PbZnS2 (Cm)

This crystal was derived from PbCdSe2 (Cm; itself made from InSe by substitution) by replacing Se by S, then replacing Cd by Zn.

Method
We optimised the atoms and lattice with plane-wave rev-vdW-DF2 in VASP, keeping the symmetry.

Computing times, on virtual CPUs of a shared server
Method | k-points | One run
rev-vdW-DF2 (VASP) | 10×10×11 | 2.1 min on 4 CPUs
One run is the wall time to compute the 4-atom cell from scratch, at fixed geometry with those k-points, plus any analysis of its bands, orbitals and charges, which differs between methods.

An atom moved by 0.8 Å as the cell relaxed, so its bonds may not be those that it was built with. Spin-orbit coupling is left out of the properties listed below, though the crystal holds Pb. The formation energy's elemental references include the S8 molecule.

Structure
The crystal is monoclinic (Cm). Its primitive cell in JSON:
{"lattice_angstrom": [[7.4788, -1.8927, 0.3207], [7.4788, 1.8927, 0.3207], [-2.1511, 0.0, 3.3948]], "species": ["S", "S", "Zn", "Pb"], "fractional": [[0.671, 0.671, 0.6382], [0.4054, 0.4054, 0.6384], [0.8317, 0.8317, 0.7192], [0.0919, 0.0919, 0.0042]]}

Zn has 3 S at 2.26 to 2.29 Å; Pb has 6 S at 2.91 to 3.07 Å.

Properties
Band gap (eV): rev-vdW-DF2 gives 1.12
Formation energy (eV/atom): rev-vdW-DF2 gives −0.571
Volume per atom (Å³): rev-vdW-DF2 gives 24.68
Harmonic-mean hole mass (m_e): rev-vdW-DF2 gives 0.45

In rev-vdW-DF2 the gap is indirect; the valence edge is mainly S p and Pb s; the conduction edge is mainly Pb p.